Orthorhombic Pd2Au5Zn from first principles

The starting structure is a calculated one from the Alexandria database (agm005982125).

Structure relaxed by r2SCAN in our DFT code. Relaxed separately: PBEsol (our DFT code), the machine-learned potential PET-OMat-S and the hybrid HISS (our DFT code).

Computing times, on virtual CPUs of a shared AMD EPYC server
Method | k-points | One run
r2SCAN (our DFT code) | 5×3×8 | 1.8 min on 1 CPU
r2SCAN (VASP) | 5×3×8 | not given
PBEsol (our DFT code) | 5×3×8 | 72 s on 1 CPU
rSCAN (VASP) | 5×3×8 | not given
HISS (our DFT code) | 5×3×8 | 52 s on 12 CPUs
HSE06 (our DFT code) | 5×3×8 | 62 s on 12 CPUs
PET-OMat-S | n/a | under 1 s on 1 CPU
One run is the wall time to compute the 16-atom cell from scratch, at fixed geometry with those k-points, plus any analysis of its bands, orbitals and charges, which differs between methods.

HISS tends to make a metal's bands too wide and its moments too large, so a GGA is often nearer to measurement. HISS is a doubly range-separated hybrid on PBE, with exact exchange only at middle range. The density of states is a broadened average over interpolated bands, and can be 20% or more from the value at the Fermi level itself.

Formation energy (eV/atom): r2SCAN gives −0.202, PBEsol gives −0.189, PET-OMat-S gives −0.197
Bulk modulus (GPa): PBEsol gives 175, PET-OMat-S gives 138
Density of states within 0.4 eV of E_F (states/eV per atom): r2SCAN gives 0.26, PBEsol gives 0.29, HISS gives 0.20

At 0 K, PBEsol finds no imaginary vibration at the zone centre.

The crystal is orthorhombic (Pbam). Its primitive cell in POSCAR format:
Pd2Au5Zn
1.0
5.7477 0 0
0 11.4724 0
0 0 3.9735
Zn Pd Au
2 4 10
Direct
0 0.5 0.5
0.5 0 0.5
0.2325 0.3819 0
0.7675 0.6181 0
0.7325 0.1181 0
0.2675 0.8819 0
0 0 0.5
0.5 0.5 0.5
0.2419 0.1249 0
0.7581 0.8751 0
0.7419 0.3751 0
0.2581 0.6249 0
0.0107 0.746 0.5
0.9893 0.254 0.5
0.5107 0.754 0.5
0.4893 0.246 0.5